Relaxed structures: SbI3

One point defect at a time was put into SbI3: I vacancy; Li interstitial. The perfect cell has 24 atoms. Its lattice was held, and the atoms relaxed.

A neutral I vacancy in SbI3 (P-31m), 24-atom cell, spin-polarized, relaxed in PBE+D3(BJ) (VASP):
23
Lattice="3.6862 -6.3846 -6.8847 -7.3724 0 -6.8847 3.6862 6.3846 -6.8847" pbc="T T T"
I -1.231 -2.128 -15.534
I -1.231 2.128 -15.534
Sb 0.045 -4.222 -13.772
Sb 3.694 -1.818 -13.777
Sb 3.694 1.818 -13.777
Sb 0.045 4.222 -13.772
I -2.451 -4.251 -12.026
I 1.24 -2.044 -12.006
I -2.536 0 -12.004
I 1.24 2.044 -12.006
I -2.451 4.251 -12.026
I 5.041 0 -11.83
I -4.823 0 -8.662
I 2.451 -4.336 -8.647
I -1.196 -2.34 -8.642
I 2.395 0 -8.648
I -1.196 2.34 -8.642
I 2.451 4.336 -8.647
Sb 3.637 -2.147 -6.894
Sb 3.637 2.147 -6.894
I 1.159 -2.242 -5.19
I 1.159 2.242 -5.19
I -2.481 0 -5.069

A neutral Li interstitial in SbI3 (P-31m), 24-atom cell, relaxed in PBE+D3(BJ) (VASP):
{"group": "R-3m", "cell": {"a": 12.769, "c": 20.654}, "sites": [["I", "18h", 0.1067, 0.2134, 0.5854], ["I", "18h", 0.1099, 0.2199, 0.2519], ["I", "18h", 0.1105, 0.221, 0.9201], ["Li", "3b", 0, 0, 0.5], ["Sb", "18g", 0, 0.3354, 0.5]]}
